Relaxed structures: Ta2NbCN2

The C and N atoms of Ta2NbCN2 were arranged in different patterns on the sites that they share. All patterns used one cell of 12 atoms with 6 of these sites, and the atoms and the lattice relaxed.

Ta2NbCN2 (Pm), relaxed in PBE (VASP):
{"group": "Pm", "cell": {"a": 5.223, "b": 2.936, "c": 5.301, "beta": 119.44}, "sites": [["C", "1a", 0.608, 0, 0.9991], ["N", "1a", 0.3861, 0, 0.3911], ["N", "1a", 0.9994, 0, 0.6103], ["Nb", "1b", 0.665, 0.5, 0.3311], ["Ta", "1a", 0.0079, 0, 0], ["Ta", "1b", 0.3335, 0.5, 0.6684]]}

Ta2NbCN2 (Cm), Cm order with 56% unlike pairs, relaxed in PBE (VASP):
{"group": "Cm", "cell": {"a": 10.523, "b": 5.875, "c": 5.263, "beta": 119.51}, "sites": [["C", "2a", 0.3055, 0.5, 0.0004], ["C", "2a", 0.4997, 0, 0.6108], ["N", "2a", 0.0001, 0, 0.612], ["N", "2a", 0.1932, 0, 0.3902], ["N", "2a", 0.1947, 0.5, 0.3944], ["N", "2a", 0.3026, 0, 0.9978], ["Nb", "4b", 0.3331, 0.25, 0.3344], ["Ta", "2a", 0.0008, 0.5, 0.0086], ["Ta", "2a", 0.0026, 0, 0.0022], ["Ta", "4b", 0.1663, 0.2531, 0.669]]}

Ta2NbCN2 (Cm), Cm order with 44% unlike pairs, relaxed in PBE (VASP):
{"group": "Cm", "cell": {"a": 10.519, "b": 5.878, "c": 5.299, "beta": 120.21}, "sites": [["C", "2a", 0.1943, 0, 0.3942], ["C", "2a", 0.3049, 0, 0.0041], ["N", "2a", 0.0005, 0.5, 0.6133], ["N", "2a", 0.0013, 0, 0.6137], ["N", "2a", 0.1943, 0.5, 0.3932], ["N", "2a", 0.3038, 0.5, 0.9989], ["Nb", "4b", 0.3326, 0.2469, 0.3353], ["Ta", "2a", 0.0012, 0.5, 0.9996], ["Ta", "2a", 0.4985, 0.5, 0.9965], ["Ta", "4b", 0.167, 0.2472, 0.6696]]}
